Relaxed structures: TiTaRu2

In TiTaRu2, every Ta atom was replaced by Al or Nb. Each began in the structure of TiTaRu2, and the atoms and the lattice relaxed within its symmetry.

TiAlRu2 (P4/mmm), relaxed in PBEsol (Quantum ESPRESSO):
{"group": "P4/mmm", "cell": {"a": 3.019, "c": 5.995}, "sites": [["Al", "1a", 0, 0, 0], ["Ru", "2h", 0.5, 0.5, 0.2476], ["Ti", "1b", 0, 0, 0.5]]}
